InGa2AlSb3As (Amm2)

InGa2AlSb3As was derived from InGa2AlSb4 (Amm2; itself made from GaSb by substitution) by replacing 25% of the Sb by As in an ordered pattern.

How was it computed?
Our DFT code relaxed the cell in r2SCAN, with our DFT code's soft PAW datasets, plane waves to 500 eV, Gaussian smearing of 0.02 eV. A copy was also relaxed with the hybrid HSE06 (VASP) and PBEsol (our DFT code).

Computing times, on virtual CPUs of a shared AMD EPYC server
Method | k-points | One run
r2SCAN (our DFT code) | 6×4×4 | 87 s on 1 CPU
PBEsol (our DFT code) | 6×4×4 | 57 s on 1 CPU
SCAN (GPAW) | 6×4×4 | not given
r2SCAN-L (VASP) | 6×4×4 | not given
r2SCANh (VASP) | 3×2×2 | not given
HSE06 (VASP) | 4×2×2 | not given
One run is the wall time to compute the 8-atom cell from scratch, at fixed geometry with those k-points, plus any analysis of its bands, orbitals and charges, which differs between methods. Semilocal runs correct the energies, forces and stresses of HSE06 (VASP) for a coarse k-mesh, and a single run's time leaves them out.

Spin-orbit coupling is left out of the properties listed below, though the crystal holds Sb. The HSE06 k-mesh is coarse, which can put its gap about 0.1 eV off.

Where are the atoms?
The crystal is orthorhombic (Amm2). Its primitive cell in POSCAR format:
InGa2AlSb3As
1.0
0 0 4.3466
2.5225 -7.082 0
7.5178 -0.0089 0
Al Ga In As Sb
1 2 1 1 3
Direct
0 0.5001 0.5001
0.5 0.0057 0.4863
0.5 0.4863 0.0057
0 0.0087 0.0087
0.5 0.1339 0.1339
0 0.1277 0.6121
0 0.6121 0.1277
0.5 0.6255 0.6255

What does the calculation predict?
Band gap (eV): r2SCAN gives 0.27, HSE06 gives 0.60, PBEsol gives 0.00
Formation energy (eV/atom): r2SCAN gives −0.272, HSE06 gives −0.282, PBEsol gives −0.132
Volume per atom (Å³): r2SCAN gives 28.91, HSE06 gives 28.91, PBEsol gives 28.63
Bulk modulus (GPa): PBEsol gives 52

The r2SCAN gap is so narrow that the bands may be crossed or inverted.

What is known of its stability?
At 0 K, r2SCAN finds no imaginary vibration at the zone centre. Its r2SCAN energy of mixing from InGa2AlSb4 and InGa2AlAs4 in the Amm2 structure is +12 meV/atom.